Relaxed structures: Fe5Pt3Ni2

Hydrostatic pressure was applied to Fe5Pt3Ni2. The atoms and the lattice relaxed at each pressure.

Fe5Pt3Ni2 (P4/mmm), at 2.5 GPa, spin-polarized, relaxed in PBEsol (VASP):
{"group": "P4/mmm", "cell": {"a": 2.617, "c": 17.933}, "sites": [["Fe", "1a", 0, 0, 0], ["Fe", "2g", 0, 0, 0.211], ["Fe", "2g", 0, 0, 0.3945], ["Ni", "2h", 0.5, 0.5, 0.3028], ["Pt", "1d", 0.5, 0.5, 0.5], ["Pt", "2h", 0.5, 0.5, 0.1054]]}

Fe5Pt3Ni2 (P4/mmm), at 5 GPa, spin-polarized, relaxed in PBEsol (VASP):
{"group": "P4/mmm", "cell": {"a": 2.608, "c": 17.874}, "sites": [["Fe", "1a", 0, 0, 0], ["Fe", "2g", 0, 0, 0.2111], ["Fe", "2g", 0, 0, 0.3944], ["Ni", "2h", 0.5, 0.5, 0.3029], ["Pt", "1d", 0.5, 0.5, 0.5], ["Pt", "2h", 0.5, 0.5, 0.1055]]}

Fe5Pt3Ni2 (P4/mmm), at 10 GPa, spin-polarized, relaxed in PBEsol (VASP):
{"group": "P4/mmm", "cell": {"a": 2.591, "c": 17.759}, "sites": [["Fe", "1a", 0, 0, 0], ["Fe", "2g", 0, 0, 0.2114], ["Fe", "2g", 0, 0, 0.3943], ["Ni", "2h", 0.5, 0.5, 0.3029], ["Pt", "1d", 0.5, 0.5, 0.5], ["Pt", "2h", 0.5, 0.5, 0.1057]]}
